La2Zn2Sn (Immm)

This crystal was derived from La2Pd2Sn (Immm) by replacing Pd by Zn.

r2SCAN: meta-GGA DFT, gave the structure
HSE06: hybrid DFT, relaxed for itself

Computing times, on virtual CPUs of a shared AMD EPYC server
Method | k-points | One run
r2SCAN | 11×11×11 | 95 s on 1 CPU
r2SCAN+rVV10+SOC | 11×11×11 | 88 s on 2 CPUs
HSE06 | 9×9×9 | 43 s on 8 CPUs
HISS+SOC | 9×9×9 | 3.3 min on 16 CPUs
One run is the wall time to compute the 5-atom cell from scratch, at fixed geometry with those k-points, plus any analysis of its bands, orbitals and charges, which differs between methods.

The plasma energy is the unscreened one, from the bands' slopes on the Fermi surface, which was sampled on a fine grid of its own, and not on the k-mesh. It is not the plasmon's energy, which is shifted by transitions between bands. Among metals that have been measured, Drude fits to optical data mostly come within 10% of such values for simple and noble metals. They are up to about 40% lower for transition metals and their compounds, and lower still for strongly correlated ones. The mean over directions is a root mean square. The resistivity is only the part that phonons cause in a perfect, ordered crystal, by the Boltzmann equation with harmonic phonons and no thermal expansion. In tests, half of 74 compounds measured 1.1 to 2 times r2SCAN's value, or 1.2 to 2.1 times PBEsol's, in part from their defects. A quarter measured more, carbides often several times as much, and a few about a third less than was computed. With a mean free path under about 3 nm a real metal's resistivity begins to saturate. That is left out, and may be why PBEsol puts titanium's and vanadium's about 25% high. Vanadium's is 60% high in r2SCAN, which makes its coupling too strong. The mean over directions is the inverse of the mean conductivity, and is near a polycrystal's value. HSE06 tends to make a metal's bands too wide and its moments too large, so a GGA is often nearer to measurement.

The crystal is orthorhombic, Immm (No. 71), with a = 4.370 Å, b = 6.066 Å, c = 9.658 Å. Its sites are Zn 4g (0, 0.292, 0); Sn 2b (1/2, 0, 0); La 4i (0, 0, 0.285).

At 0 K, r2SCAN finds no imaginary vibration in a supercell of 320 atoms.

Method | Formation energy (eV/atom) | Volume per atom (Å³) | Resistivity from phonons at 300 K (mean over directions), in μΩ cm | Drude plasma energy (mean over directions), in eV
r2SCAN | −0.529 | 25.60 | 101.3 | 3.76
HSE06 | −0.528 | 25.98 | n/a | n/a

It has no band gap in r2SCAN. It has none in HSE06 or HISS+SOC either. PBEsol in a DFT program disagrees on the resistivity from phonons at 300 K (mean over directions), giving 74.0 μΩ cm.